Relaxed structures: GeSi2

A uniaxial stress strained GeSi2 along [010]. Positive strain is tensile. Indices refer to the conventional cell of the ordered crystal (Imma). On the cubic axes of the simpler crystal in which Si and Ge aren't told apart, [010] is of the type <110>. The atoms and the rest of the lattice relaxed, so that the only stress is the imposed one.

GeSi2 (Imma), relaxed in revTPSS (VASP):
{"group": "Imma", "cell": {"a": 3.902, "b": 11.713, "c": 5.519}, "sites": [["Ge", "4e", 0, 0.25, 0.3833], ["Si", "8h", 0, 0.0799, 0.6291]]}

GeSi2 (Imma), -1% uniaxial strain along [010], relaxed in r2SCAN (VASP):
{"group": "Imma", "cell": {"a": 3.899, "b": 11.573, "c": 5.528}, "sites": [["Ge", "4e", 0, 0.25, 0.3816], ["Si", "8h", 0, 0.0804, 0.6291]]}

GeSi2 (Imma), -1% uniaxial strain along [010], relaxed in PBEsol (VASP):
{"group": "Imma", "cell": {"a": 3.897, "b": 11.563, "c": 5.524}, "sites": [["Ge", "4e", 0, 0.25, 0.6185], ["Si", "8h", 0, 0.0804, 0.3708]]}

GeSi2 (Imma), -1% uniaxial strain along [010], relaxed in LDA (GPAW):
{"group": "Imma", "cell": {"a": 3.875, "b": 11.503, "c": 5.494}, "sites": [["Ge", "4e", 0, 0.25, 0.3813], ["Si", "8h", 0, 0.0804, 0.6292]]}

GeSi2 (Imma), -1% uniaxial strain along [010], relaxed in revTPSS (VASP):
{"group": "Imma", "cell": {"a": 3.904, "b": 11.596, "c": 5.54}, "sites": [["Ge", "4e", 0, 0.25, 0.3825], ["Si", "8h", 0, 0.0798, 0.6298]]}

GeSi2 (Imma), -0.5% uniaxial strain along [010], relaxed in r2SCAN (VASP):
{"group": "Imma", "cell": {"a": 3.898, "b": 11.631, "c": 5.518}, "sites": [["Ge", "4e", 0, 0.25, 0.382], ["Si", "8h", 0, 0.0804, 0.6288]]}

GeSi2 (Imma), -0.5% uniaxial strain along [010], relaxed in PBEsol (VASP):
{"group": "Imma", "cell": {"a": 3.896, "b": 11.621, "c": 5.514}, "sites": [["Ge", "4e", 0, 0.25, 0.3819], ["Si", "8h", 0, 0.0804, 0.6288]]}

GeSi2 (Imma), -0.5% uniaxial strain along [010], relaxed in LDA (GPAW):
{"group": "Imma", "cell": {"a": 3.874, "b": 11.561, "c": 5.484}, "sites": [["Ge", "4e", 0, 0.25, 0.3817], ["Si", "8h", 0, 0.0804, 0.6289]]}

GeSi2 (Imma), -0.5% uniaxial strain along [010], relaxed in revTPSS (VASP):
{"group": "Imma", "cell": {"a": 3.903, "b": 11.654, "c": 5.53}, "sites": [["Ge", "4e", 0, 0.25, 0.3829], ["Si", "8h", 0, 0.0799, 0.6294]]}

GeSi2 (Imma), +0.5% uniaxial strain along [010], relaxed in r2SCAN (VASP):
{"group": "Imma", "cell": {"a": 3.896, "b": 11.748, "c": 5.5}, "sites": [["Ge", "4e", 0, 0.25, 0.3826], ["Si", "8h", 0, 0.0805, 0.6281]]}

GeSi2 (Imma), +0.5% uniaxial strain along [010], relaxed in PBEsol (VASP):
{"group": "Imma", "cell": {"a": 3.894, "b": 11.738, "c": 5.494}, "sites": [["Ge", "4e", 0, 0.25, 0.3826], ["Si", "8h", 0, 0.0805, 0.6281]]}

GeSi2 (Imma), +0.5% uniaxial strain along [010], relaxed in LDA (GPAW):
{"group": "Imma", "cell": {"a": 3.872, "b": 11.677, "c": 5.463}, "sites": [["Ge", "4e", 0, 0.25, 0.3824], ["Si", "8h", 0, 0.0804, 0.6282]]}

GeSi2 (Imma), +0.5% uniaxial strain along [010], relaxed in revTPSS (VASP):
{"group": "Imma", "cell": {"a": 3.901, "b": 11.771, "c": 5.509}, "sites": [["Ge", "4e", 0, 0.25, 0.3836], ["Si", "8h", 0, 0.0799, 0.6287]]}

GeSi2 (Imma), +1% uniaxial strain along [010], relaxed in r2SCAN (VASP):
{"group": "Imma", "cell": {"a": 3.895, "b": 11.807, "c": 5.49}, "sites": [["Ge", "4e", 0, 0.25, 0.383], ["Si", "8h", 0, 0.0805, 0.6278]]}

GeSi2 (Imma), +1% uniaxial strain along [010], relaxed in PBEsol (VASP):
{"group": "Imma", "cell": {"a": 3.893, "b": 11.796, "c": 5.483}, "sites": [["Ge", "4e", 0, 0.25, 0.383], ["Si", "8h", 0, 0.0805, 0.6278]]}

GeSi2 (Imma), +1% uniaxial strain along [010], relaxed in LDA (GPAW):
{"group": "Imma", "cell": {"a": 3.871, "b": 11.735, "c": 5.453}, "sites": [["Ge", "4e", 0, 0.25, 0.3828], ["Si", "8h", 0, 0.0805, 0.6278]]}

GeSi2 (Imma), +1% uniaxial strain along [010], relaxed in revTPSS (VASP):
{"group": "Imma", "cell": {"a": 3.901, "b": 11.83, "c": 5.499}, "sites": [["Ge", "4e", 0, 0.25, 0.616], ["Si", "8h", 0, 0.08, 0.3716]]}

GeSi2 (Imma), +1% uniaxial strain along [010], other dimensions held, relaxed in r2SCAN (VASP):
{"group": "Imma", "cell": {"a": 3.897, "b": 11.807, "c": 5.509}, "sites": [["Ge", "4e", 0, 0.25, 0.3829], ["Si", "8h", 0, 0.0805, 0.6278]]}

GeSi2 (Imma), +1% uniaxial strain along [010], other dimensions held, relaxed in PBEsol (VASP):
{"group": "Imma", "cell": {"a": 3.895, "b": 11.796, "c": 5.504}, "sites": [["Ge", "4e", 0, 0.25, 0.3829], ["Si", "8h", 0, 0.0805, 0.6278]]}

GeSi2 (Imma), +1% uniaxial strain along [010], other dimensions held, relaxed in LDA (GPAW):
{"group": "Imma", "cell": {"a": 3.873, "b": 11.735, "c": 5.474}, "sites": [["Ge", "4e", 0, 0.25, 0.3827], ["Si", "8h", 0, 0.0805, 0.6279]]}

GeSi2 (Imma), +1% uniaxial strain along [010], other dimensions held, relaxed in revTPSS (VASP):
{"group": "Imma", "cell": {"a": 3.902, "b": 11.83, "c": 5.52}, "sites": [["Ge", "4e", 0, 0.25, 0.3839], ["Si", "8h", 0, 0.08, 0.6284]]}
